Relaxed structures: Cd3PCl3

In Cd3PCl3, one P atom in 4 was replaced by N, S or As. All runs used one cell of 28 atoms, in which the atoms and the lattice relaxed.

Cd3PCl3 (Pm), relaxed in r2SCAN+rVV10 (our DFT code):
{"group": "Pm", "cell": {"a": 6.723, "b": 4.389, "c": 6.807, "beta": 103.16}, "sites": [["Cd", "1a", 0.7799, 0, 0.4412], ["Cd", "1a", 0.9727, 0, 0.9932], ["Cd", "1b", 0.2472, 0.5, 0.6324], ["Cl", "1a", 0.6223, 0, 0.0753], ["Cl", "1b", 0.0863, 0.5, 0.2066], ["Cl", "1b", 0.6069, 0.5, 0.5605], ["P", "1a", 0.1085, 0, 0.6891]]}

Cd3PCl3 (Pm), relaxed in LDA (CP2K):
{"group": "Pm", "cell": {"a": 6.639, "b": 4.337, "c": 6.713, "beta": 104.56}, "sites": [["Cd", "1a", 0.7812, 0, 0.4339], ["Cd", "1a", 0.9686, 0, 0.9915], ["Cd", "1b", 0.2573, 0.5, 0.639], ["Cl", "1a", 0.6126, 0, 0.0635], ["Cl", "1b", 0.0758, 0.5, 0.2127], ["Cl", "1b", 0.6148, 0.5, 0.5643], ["P", "1a", 0.1136, 0, 0.6936]]}

N substituting for P in Cd3PCl3 (Pm), 1 in 4, relaxed in r2SCAN (our DFT code):
28
Lattice="-6.0876 0 -6.736 7.606 0 -7.0124 -6.8468 -8.5311 0.1382" pbc="T T T"
Cd 1.619 0 -13.615
Cd -1.929 -4.361 -12.076
Cl 0.444 0 -11.372
Cl -2.786 -2.106 -10.936
Cl -2.744 -6.492 -10.706
Cd -3.045 -2.153 -8.365
Cd 3.519 -1.896 -8.244
Cd -3.327 -6.635 -8.106
Cl -0.317 -2.081 -7.792
Cl -7.164 -6.45 -7.653
Cl -0.545 -6.488 -7.614
P 3.073 -4.222 -7.549
P -3.774 -4.309 -7.41
N 3.081 0 -7.361
P -3.661 0 -7.345
Cd 0.73 -4.334 -6.818
Cd 1.011 0 -6.808
Cd -6.117 -4.197 -6.68
Cd 4.246 0 -5.566
Cd -2.688 -4.171 -5.202
Cd -2.478 0 -5.19
Cl -0.294 -4.19 -4.516
Cl -0.084 0 -4.534
Cl -7.141 -4.341 -4.377
Cl -3.545 -6.425 -4.062
Cl -3.504 -2.039 -3.832
Cd -3.804 -6.378 -1.49
Cl -1.305 -2.043 -0.74

N substituting for P in Cd3PCl3 (Pm), 1 in 4, relaxed in PBEsol (our DFT code):
28
Lattice="-6.3214 0 -7.128 7.3093 0 -6.8884 -6.8154 -8.4017 -0.1198" pbc="T T T"
Cd -2.515 -4.291 -12.35
Cl -0.184 0 -11.838
Cl -3.284 -2.085 -11.138
Cl -3.202 -6.388 -10.938
Cd -3.151 -2.122 -8.555
Cd -3.435 -6.528 -8.294
Cl -7.296 -6.334 -8.269
Cd 3.38 -1.874 -8.175
Cl -0.48 -2.068 -8.149
Cl -0.697 -6.37 -8.033
P -3.947 -4.239 -7.599
P -3.859 0 -7.559
P 2.869 -4.163 -7.479
N 2.828 0 -7.342
Cd -6.349 -4.125 -7.15
Cd -6.254 0 -7.118
Cd 0.714 0 -7.053
Cd 0.466 -4.277 -7.03
Cd 3.787 0 -5.44
Cd -3.009 -4.111 -5.342
Cd -2.825 0 -5.347
Cl -7.408 -4.26 -4.901
Cl -0.593 -4.142 -4.782
Cl -0.403 0 -4.826
Cl -3.778 -6.317 -4.129
Cl -3.696 -2.014 -3.93
Cd -3.645 -6.279 -1.546
Cl -1.191 -2.031 -1.025

N substituting for P in Cd3PCl3 (Pm), 1 in 4, relaxed in r2SCAN+rVV10 (our DFT code):
28
Lattice="-5.6257 0 -6.0706 7.7993 0 -7.016 -6.7125 -8.5164 0.4727" pbc="T T T"
Cd 2.348 0 -12.739
Cd -1.107 -4.354 -11.453
Cl -2.093 -2.082 -10.402
Cl 1.252 0 -10.439
Cl -2.075 -6.48 -10.145
Cd 3.606 -1.874 -8.19
Cd -2.875 -2.141 -7.975
Cd -3.107 -6.642 -7.717
P 3.25 -4.204 -7.481
N 3.334 0 -7.235
Cl -0.097 -2.058 -7.149
P -3.462 -4.312 -7.009
Cl -0.302 -6.51 -6.901
P -3.322 0 -6.886
Cl -6.81 -6.459 -6.676
Cd 1.065 -4.315 -6.386
Cd 1.384 0 -6.376
Cd -5.647 -4.202 -5.913
Cd 4.707 0 -5.589
Cd -2.194 -4.162 -4.909
Cd -1.933 0 -4.873
Cl 0.121 -4.172 -4.034
Cl 0.375 0 -4.032
Cl -3.18 -6.435 -3.858
Cl -6.592 -4.345 -3.561
Cl -3.162 -2.036 -3.602
Cd -3.962 -6.375 -1.431
Cl -1.389 -2.006 -0.357

S substituting for P in Cd3PCl3 (Pm), 1 in 4, relaxed in r2SCAN (our DFT code):
28
Lattice="-6.3613 0 -7.1301 7.6065 0 -7.114 -6.9839 -8.6977 -0.0081" pbc="T T T"
Cd -2.307 -4.394 -12.495
Cl 0.112 0 -11.96
Cl -3.136 -2.187 -11.219
Cl -3.033 -6.594 -11.148
Cd -3.152 -6.48 -8.558
Cd -3.254 -2.195 -8.573
Cd 3.831 -2.218 -8.55
Cl -7.484 -6.516 -8.259
Cl -0.5 -2.181 -8.251
Cl -0.533 -6.558 -8.099
P -3.974 -4.361 -7.611
P 3.01 -4.337 -7.602
P -3.899 0 -7.636
S 3.044 0 -7.586
Cd 0.526 0 -7.287
Cd -6.398 -4.361 -7.126
Cd 0.586 -4.336 -7.118
Cd -6.301 0 -7.07
Cd -2.929 -4.303 -5.373
Cd -2.81 0 -5.418
Cd 4.011 0 -5.249
Cl -0.348 0 -4.917
Cl -7.472 -4.389 -4.842
Cl -0.488 -4.309 -4.834
Cl -3.759 -6.511 -4.097
Cl -3.656 -2.104 -4.026
Cd -3.877 -6.503 -1.451
Cl -1.156 -2.14 -0.977

S substituting for P in Cd3PCl3 (Pm), 1 in 4, relaxed in PBEsol (our DFT code):
28
Lattice="-6.3939 0 -7.1847 7.506 0 -7.044 -6.95 -8.5959 -0.0704" pbc="T T T"
Cd -2.434 -4.338 -12.508
Cl -0.027 0 -12.014
Cl -3.213 -2.156 -11.205
Cl -3.126 -6.506 -11.14
Cd -3.176 -6.41 -8.564
Cd -3.256 -2.171 -8.574
Cd 3.774 -2.186 -8.493
Cl -7.495 -6.443 -8.339
Cl -0.545 -2.153 -8.269
Cl -0.579 -6.476 -8.146
P -4.015 -4.311 -7.623
P 2.935 -4.285 -7.553
P -3.939 0 -7.648
S 2.958 0 -7.532
Cd 0.453 0 -7.265
Cd -6.435 -4.307 -7.197
Cd -6.345 0 -7.171
Cd 0.515 -4.289 -7.126
Cd -2.99 -4.258 -5.393
Cd -2.893 0 -5.426
Cd 3.923 0 -5.219
Cl -7.515 -4.333 -4.945
Cl -0.565 -4.262 -4.874
Cl -0.446 0 -4.936
Cl -3.769 -6.44 -4.09
Cl -3.682 -2.09 -4.025
Cd -3.813 -6.425 -1.46
Cl -1.135 -2.12 -1.032

As substituting for P in Cd3PCl3 (Pm), 1 in 4, relaxed in r2SCAN (our DFT code):
28
Lattice="-6.1465 0 -6.7591 7.7961 0 -7.1451 -6.9713 -8.8137 0.193" pbc="T T T"
Cd 1.631 0 -13.847
Cd -1.778 -4.385 -12.213
Cl 0.622 0 -11.537
Cl -2.604 -6.59 -10.932
Cl -2.593 -2.207 -10.883
Cd 3.868 -2.27 -8.576
Cd -3.103 -6.544 -8.383
Cd -3.152 -2.198 -8.331
Cl -0.405 -6.595 -7.737
Cl -0.447 -2.217 -7.684
As 3.162 0 -7.672
P 3.171 -4.422 -7.606
Cl -7.418 -6.597 -7.491
P -3.8 -4.392 -7.413
P -3.816 0 -7.433
Cd 0.825 -4.397 -6.877
Cd 0.769 0 -6.847
Cd -6.146 -4.416 -6.684
Cd 4.359 0 -5.43
Cd -2.603 -4.429 -5.261
Cd -2.648 0 -5.263
Cl -0.212 -4.431 -4.574
Cl -0.264 0 -4.546
Cl -7.183 -4.383 -4.381
Cl -3.429 -2.224 -3.98
Cl -3.417 -6.607 -3.931
Cd -3.977 -6.616 -1.379
Cl -1.23 -2.218 -0.785

As substituting for P in Cd3PCl3 (Pm), 1 in 4, relaxed in PBEsol (our DFT code):
28
Lattice="-6.3508 0 -7.0784 7.5731 0 -7.0442 -6.9619 -8.6794 -0.0171" pbc="T T T"
Cd -2.278 -4.319 -12.45
Cl 0.146 0 -11.867
Cl -2.993 -6.491 -11.12
Cl -2.977 -2.175 -11.073
Cd -3.196 -6.443 -8.541
Cd -3.257 -2.166 -8.487
Cd 3.766 -2.237 -8.524
Cl -7.548 -6.499 -8.017
Cl -0.539 -6.497 -8.037
Cl -0.586 -2.18 -8
P 2.992 -4.352 -7.567
P -3.97 -4.327 -7.584
P -3.983 0 -7.601
As 2.995 0 -7.625
Cd -6.362 -4.353 -7.072
Cd 0.6 -4.326 -7.055
Cd 0.543 0 -7.029
Cd 7.548 0 -7.043
Cd -2.889 -4.361 -5.389
Cd -2.928 0 -5.392
Cd 4.076 0 -5.341
Cl -0.483 -4.359 -4.811
Cl -7.445 -4.321 -4.828
Cl -0.529 0 -4.783
Cl -3.604 -2.189 -4.059
Cl -3.588 -6.505 -4.011
Cd -3.868 -6.514 -1.426
Cl -1.151 -2.183 -0.976

As substituting for P in Cd3PCl3 (Pm), 1 in 4, relaxed in r2SCAN+rVV10 (our DFT code):
28
Lattice="-5.716 0 -6.1891 7.8929 0 -7.1271 -6.8044 -8.8279 0.469" pbc="T T T"
Cd 2.17 0 -13.176
Cd -1.052 -4.39 -11.637
Cl 1.263 0 -10.809
Cl -2.051 -6.6 -10.458
Cl -2.045 -2.21 -10.408
Cd 3.893 -2.276 -8.509
Cd -2.911 -6.552 -8.04
Cd -2.936 -2.202 -7.985
As 3.294 0 -7.587
P 3.325 -4.432 -7.506
Cl -0.21 -6.604 -7.168
Cl -0.24 -2.225 -7.092
P -3.496 0 -7.066
P -3.48 -4.396 -7.037
Cl -7.045 -6.603 -6.624
Cd 1.107 -4.412 -6.478
Cd 1.055 0 -6.435
Cd -5.697 -4.416 -6.009
Cd 4.638 0 -5.439
Cd -2.141 -4.438 -4.979
Cd -2.194 0 -4.982
Cl 0.177 -4.448 -4.112
Cl 0.115 0 -4.082
Cl -3.14 -2.228 -3.8
Cl -3.134 -6.618 -3.75
Cl -6.627 -4.38 -3.643
Cd -4.024 -6.626 -1.327
Cl -1.299 -2.224 -0.51

As substituting for P in Cd3PCl3 (Pm), 1 in 4, relaxed in LDA (CP2K):
28
Lattice="-5.5497 0 -6.0146 7.8637 0 -7.108 -6.7067 -8.7267 0.5467" pbc="T T T"
Cd 2.311 0 -12.97
Cd -0.833 -4.337 -11.442
Cl 1.449 0 -10.601
Cl -1.9 -6.52 -10.306
Cl -1.883 -2.183 -10.252
Cd 3.895 -2.249 -8.482
Cd -2.812 -6.477 -7.936
Cd -2.811 -2.177 -7.876
P 3.348 -4.383 -7.453
As 3.3 0 -7.541
Cl -0.175 -6.532 -6.982
P -3.358 -4.344 -6.906
Cl -0.198 -2.206 -6.884
P -3.374 0 -6.94
Cd 1.18 -4.374 -6.36
Cl -6.904 -6.521 -6.337
Cd 1.125 0 -6.309
Cd -5.527 -4.353 -5.813
Cd 4.684 0 -5.435
Cd -1.99 -4.39 -4.881
Cd -2.054 0 -4.881
Cl 0.301 -4.415 -3.989
Cl 0.227 0 -3.954
Cl -3.04 -6.544 -3.691
Cl -3.057 -2.206 -3.745
Cl -6.406 -4.311 -3.442
Cd -3.968 -6.549 -1.315
Cl -1.332 -2.194 -0.42
